Relaxed structures: Pd

In pure Pd, one Pd atom in 27 was replaced by Ag, Pt or Au. All runs used one cell of 27 atoms, in which the atoms and the lattice relaxed.

Au substituting for Pd in Pd (Fm-3m), 1 in 27, relaxed in PBE (Quantum ESPRESSO):
{"group": "Fm-3m", "cell": {"a": 11.857}, "sites": [["Au", "4a", 0, 0, 0], ["Pd", "24e", 0, 0, 0.3335], ["Pd", "32f", 0.1667, 0.1667, 0.3333], ["Pd", "48h", 0, 0.1673, 0.1673]]}
